Relaxed structures: SnGeSe4

In SnGeSe4, one Sn atom in 4 was replaced by Ga, In or Bi. All runs used one cell of 24 atoms, in which the atoms and the lattice relaxed.

SnGeSe4 (P-3m1), relaxed in PBE+D3(BJ) (GPAW):
{"group": "P-3m1", "cell": {"a": 3.73, "c": 11.748}, "sites": [["Ge", "1b", 0, 0, 0.5], ["Se", "2d", "1/3", "2/3", 0.1388], ["Se", "2d", "1/3", "2/3", 0.6254], ["Sn", "1a", 0, 0, 0]]}

Ga substituting for Sn in SnGeSe4 (P-3m1), 1 in 4, relaxed in PBE+D3(BJ) (GPAW):
{"group": "P-3m1", "cell": {"a": 7.467, "c": 11.289}, "sites": [["Ga", "1a", 0, 0, 0], ["Ge", "1b", 0, 0, 0.5], ["Ge", "3f", 0, 0.5, 0.5], ["Se", "2d", "1/3", "2/3", 0.145], ["Se", "2d", "1/3", "2/3", 0.6306], ["Se", "6i", 0.1615, 0.3231, 0.8611], ["Se", "6i", 0.1663, 0.3327, 0.3698], ["Sn", "3e", 0, 0.5, 0]]}

In substituting for Sn in SnGeSe4 (P-3m1), 1 in 4, relaxed in PBE+D3(BJ) (GPAW):
{"group": "P-3m1", "cell": {"a": 7.526, "c": 11.275}, "sites": [["Ge", "1b", 0, 0, 0.5], ["Ge", "3f", 0, 0.5, 0.5], ["In", "1a", 0, 0, 0], ["Se", "2d", "1/3", "2/3", 0.1444], ["Se", "2d", "1/3", "2/3", 0.6291], ["Se", "6i", 0.166, 0.3321, 0.3701], ["Se", "6i", 0.168, 0.3361, 0.8566], ["Sn", "3e", 0, 0.5, 0]]}

Bi substituting for Sn in SnGeSe4 (P-3m1), 1 in 4, relaxed in PBE+D3(BJ) (GPAW) (doubtful):
{"group": "P-3m1", "cell": {"a": 7.53, "c": 11.481}, "sites": [["Bi", "1a", 0, 0, 0], ["Ge", "1b", 0, 0, 0.5], ["Ge", "3f", 0, 0.5, 0.5], ["Se", "2d", "1/3", "2/3", 0.1417], ["Se", "2d", "1/3", "2/3", 0.6277], ["Se", "6i", 0.166, 0.3321, 0.3719], ["Se", "6i", 0.1734, 0.3468, 0.8531], ["Sn", "3e", 0, 0.5, 0]]}
